Relaxed structures: PtNi5

Films of PtNi5 with (110) faces were cut to different thicknesses. Each has the bulk's composition, and bare surfaces. Indices refer to the conventional cell of the ordered crystal (P4/mmm). On the cubic axes of the simpler crystal in which Ni and Pt aren't told apart, (110) is of the type {100}. The in-plane lattice was held at the bulk's, and all atoms relaxed.

The (110) surface of PtNi5 (P4/mmm), 3.6 Å film, spin-polarized, relaxed in r2SCAN:
12
Lattice="10.2971 0 0 0 3.6578 0 0 0 14.8196" pbc="T T F"
Pt 5.149 0 6.437
Ni 1.677 0 6.61
Ni 8.62 0 6.61
Ni 0 1.829 6.613
Ni 3.35 1.829 6.585
Ni 6.947 1.829 6.585
Ni 0 0 8.207
Ni 3.35 0 8.235
Ni 6.947 0 8.235
Ni 1.677 1.829 8.209
Ni 8.62 1.829 8.209
Pt 5.149 1.829 8.383

The (110) surface of PtNi5 (P4/mmm), 3.6 Å film, spin-polarized, relaxed in PBEsol:
12
Lattice="10.2424 0 0 0 3.6393 0 0 0 14.8196" pbc="T T F"
Pt 5.121 0 6.444
Ni 1.666 0 6.606
Ni 8.576 0 6.606
Ni 0 1.82 6.605
Ni 3.327 1.82 6.584
Ni 6.916 1.82 6.584
Ni 0 0 8.215
Ni 3.327 0 8.235
Ni 6.916 0 8.235
Ni 1.666 1.82 8.213
Ni 8.576 1.82 8.213
Pt 5.121 1.82 8.375

The (110) surface of PtNi5 (P4/mmm), 5.5 Å film, spin-polarized, relaxed in r2SCAN:
18
Lattice="10.2971 0 0 0 3.6578 0 0 0 16.6393" pbc="T T F"
Pt 5.149 0 6.387
Ni 1.655 0 6.629
Ni 8.642 0 6.629
Ni 0 1.829 6.625
Ni 3.283 1.829 6.565
Ni 7.014 1.829 6.565
Ni 0 0 8.32
Ni 3.334 0 8.32
Ni 6.963 0 8.32
Ni 1.661 1.829 8.32
Pt 5.149 1.829 8.32
Ni 8.636 1.829 8.32
Ni 1.655 0 10.01
Ni 8.642 0 10.01
Ni 0 1.829 10.014
Ni 3.283 1.829 10.074
Ni 7.014 1.829 10.074
Pt 5.149 0 10.252

The (110) surface of PtNi5 (P4/mmm), 5.5 Å film, spin-polarized, relaxed in PBEsol:
18
Lattice="10.2424 0 0 0 3.6393 0 0 0 16.6393" pbc="T T F"
Pt 5.121 0 6.409
Ni 1.651 0 6.638
Ni 8.592 0 6.638
Ni 0 1.82 6.629
Ni 3.273 1.82 6.575
Ni 6.97 1.82 6.575
Ni 0 0 8.32
Ni 3.318 0 8.32
Ni 6.924 0 8.32
Ni 1.658 1.82 8.32
Pt 5.121 1.82 8.32
Ni 8.585 1.82 8.32
Ni 1.651 0 10.001
Ni 8.592 0 10.001
Ni 0 1.82 10.01
Ni 3.273 1.82 10.065
Ni 6.97 1.82 10.065
Pt 5.121 0 10.23

The (110) surface of PtNi5 (P4/mmm), 7.3 Å film, spin-polarized, relaxed in r2SCAN:
24
Lattice="10.2971 0 0 0 3.6578 0 0 0 18.4589" pbc="T T F"
Pt 5.149 0 6.352
Ni 1.618 0 6.638
Ni 8.679 0 6.638
Ni 3.255 1.829 6.563
Ni 7.042 1.829 6.563
Ni 0 1.829 6.686
Ni 0 0 8.337
Ni 3.315 0 8.29
Ni 6.982 0 8.29
Pt 5.149 1.829 8.251
Ni 1.672 1.829 8.359
Ni 8.625 1.829 8.359
Ni 1.672 0 10.1
Ni 8.625 0 10.1
Ni 0 1.829 10.121
Pt 5.149 0 10.208
Ni 3.315 1.829 10.169
Ni 6.982 1.829 10.169
Ni 0 0 11.773
Ni 1.618 1.829 11.821
Ni 8.679 1.829 11.821
Ni 3.255 0 11.896
Ni 7.042 0 11.896
Pt 5.149 1.829 12.106

The (110) surface of PtNi5 (P4/mmm), 7.3 Å film, spin-polarized, relaxed in PBEsol:
24
Lattice="10.2424 0 0 0 3.6393 0 0 0 18.4589" pbc="T T F"
Pt 5.121 0 6.378
Ni 3.248 1.82 6.575
Ni 6.994 1.82 6.575
Ni 1.624 0 6.658
Ni 8.618 0 6.658
Ni 0 1.82 6.683
Ni 3.303 0 8.303
Ni 6.94 0 8.303
Pt 5.121 1.82 8.273
Ni 0 0 8.36
Ni 1.667 1.82 8.355
Ni 8.575 1.82 8.355
Ni 1.667 0 10.104
Ni 8.575 0 10.104
Ni 0 1.82 10.099
Pt 5.121 0 10.186
Ni 3.303 1.82 10.156
Ni 6.94 1.82 10.156
Ni 0 0 11.775
Ni 1.624 1.82 11.801
Ni 8.618 1.82 11.801
Ni 3.248 0 11.884
Ni 6.994 0 11.884
Pt 5.121 1.82 12.081
